Relaxed structures: Sc3ZnO

In Sc3ZnO, every Zn atom was replaced by Mg or Cu. Each began in the structure of Sc3ZnO, and the atoms and the lattice relaxed within its symmetry.

Sc3ZnO (Pm-3m), relaxed in LDA (VASP):
{"group": "Pm-3m", "cell": {"a": 4.268}, "sites": [["O", "1b", 0.5, 0.5, 0.5], ["Sc", "3c", 0, 0.5, 0.5], ["Zn", "1a", 0, 0, 0]]}

Sc3ZnO (Pm-3m), relaxed in vdW-DF-C09 (SIESTA):
{"group": "Pm-3m", "cell": {"a": 4.309}, "sites": [["O", "1b", 0.5, 0.5, 0.5], ["Sc", "3c", 0, 0.5, 0.5], ["Zn", "1a", 0, 0, 0]]}

Sc3MgO (Pm-3m), relaxed in LDA (VASP):
{"group": "Pm-3m", "cell": {"a": 4.393}, "sites": [["Mg", "1a", 0, 0, 0], ["O", "1b", 0.5, 0.5, 0.5], ["Sc", "3c", 0, 0.5, 0.5]]}

Sc3MgO (Pm-3m), relaxed in r2SCAN+rVV10 (our DFT code):
{"group": "Pm-3m", "cell": {"a": 4.468}, "sites": [["Mg", "1a", 0, 0, 0], ["O", "1b", 0.5, 0.5, 0.5], ["Sc", "3c", 0, 0.5, 0.5]]}

Sc3MgO (Pm-3m), relaxed in vdW-DF-C09 (SIESTA):
{"group": "Pm-3m", "cell": {"a": 4.452}, "sites": [["Mg", "1a", 0, 0, 0], ["O", "1b", 0.5, 0.5, 0.5], ["Sc", "3c", 0, 0.5, 0.5]]}

Sc3CuO (Pm-3m), unstable to distortion according to a learned potential, relaxed in PBEsol (our DFT code):
{"group": "Pm-3m", "cell": {"a": 4.284}, "sites": [["Cu", "1a", 0, 0, 0], ["O", "1b", 0.5, 0.5, 0.5], ["Sc", "3c", 0, 0.5, 0.5]]}

Sc3CuO (Pm-3m), unstable to distortion according to a learned potential, relaxed in LDA (VASP):
{"group": "Pm-3m", "cell": {"a": 4.239}, "sites": [["Cu", "1a", 0, 0, 0], ["O", "1b", 0.5, 0.5, 0.5], ["Sc", "3c", 0, 0.5, 0.5]]}

Sc3CuO (Pm-3m), unstable to distortion according to a learned potential, relaxed in MS0 (VASP):
{"group": "Pm-3m", "cell": {"a": 4.342}, "sites": [["Cu", "1a", 0, 0, 0], ["O", "1b", 0.5, 0.5, 0.5], ["Sc", "3c", 0, 0.5, 0.5]]}

Sc3CuO (Pm-3m), unstable to distortion according to a learned potential, relaxed in r2SCAN+rVV10 (our DFT code):
{"group": "Pm-3m", "cell": {"a": 4.31}, "sites": [["Cu", "1a", 0, 0, 0], ["O", "1b", 0.5, 0.5, 0.5], ["Sc", "3c", 0, 0.5, 0.5]]}

Sc3CuO (Pm-3m), unstable to distortion according to a learned potential, relaxed in HSE06 (our DFT code):
{"group": "Pm-3m", "cell": {"a": 4.338}, "sites": [["Cu", "1a", 0, 0, 0], ["O", "1b", 0.5, 0.5, 0.5], ["Sc", "3c", 0, 0.5, 0.5]]}

Sc3CuO (Pm-3m), unstable to distortion according to a learned potential, relaxed in vdW-DF-C09 (SIESTA):
{"group": "Pm-3m", "cell": {"a": 4.285}, "sites": [["Cu", "1a", 0, 0, 0], ["O", "1b", 0.5, 0.5, 0.5], ["Sc", "3c", 0, 0.5, 0.5]]}

Sc3MgO (Pm-3m), held on the lattice of Sc3ZnO, relaxed in r2SCAN (our DFT code):
{"group": "Pm-3m", "cell": {"a": 4.346}, "sites": [["Mg", "1a", 0, 0, 0], ["O", "1b", 0.5, 0.5, 0.5], ["Sc", "3c", 0, 0.5, 0.5]]}

Sc3MgO (Pm-3m), held on the lattice of Sc3ZnO, relaxed in PBEsol (our DFT code):
{"group": "Pm-3m", "cell": {"a": 4.312}, "sites": [["Mg", "1a", 0, 0, 0], ["O", "1b", 0.5, 0.5, 0.5], ["Sc", "3c", 0, 0.5, 0.5]]}

Sc3MgO (Pm-3m), held on the lattice of Sc3ZnO, relaxed in LDA (VASP):
{"group": "Pm-3m", "cell": {"a": 4.268}, "sites": [["Mg", "1a", 0, 0, 0], ["O", "1b", 0.5, 0.5, 0.5], ["Sc", "3c", 0, 0.5, 0.5]]}

Sc3MgO (Pm-3m), held on the lattice of Sc3ZnO, relaxed in MS0 (VASP):
{"group": "Pm-3m", "cell": {"a": 4.37}, "sites": [["Mg", "1a", 0, 0, 0], ["O", "1b", 0.5, 0.5, 0.5], ["Sc", "3c", 0, 0.5, 0.5]]}

Sc3MgO (Pm-3m), held on the lattice of Sc3ZnO, relaxed in r2SCAN+rVV10 (our DFT code):
{"group": "Pm-3m", "cell": {"a": 4.333}, "sites": [["Mg", "1a", 0, 0, 0], ["O", "1b", 0.5, 0.5, 0.5], ["Sc", "3c", 0, 0.5, 0.5]]}

Sc3MgO (Pm-3m), held on the lattice of Sc3ZnO, relaxed in HSE06 (our DFT code):
{"group": "Pm-3m", "cell": {"a": 4.354}, "sites": [["Mg", "1a", 0, 0, 0], ["O", "1b", 0.5, 0.5, 0.5], ["Sc", "3c", 0, 0.5, 0.5]]}

Sc3MgO (Pm-3m), held on the lattice of Sc3ZnO, relaxed in vdW-DF-C09 (SIESTA):
{"group": "Pm-3m", "cell": {"a": 4.309}, "sites": [["Mg", "1a", 0, 0, 0], ["O", "1b", 0.5, 0.5, 0.5], ["Sc", "3c", 0, 0.5, 0.5]]}
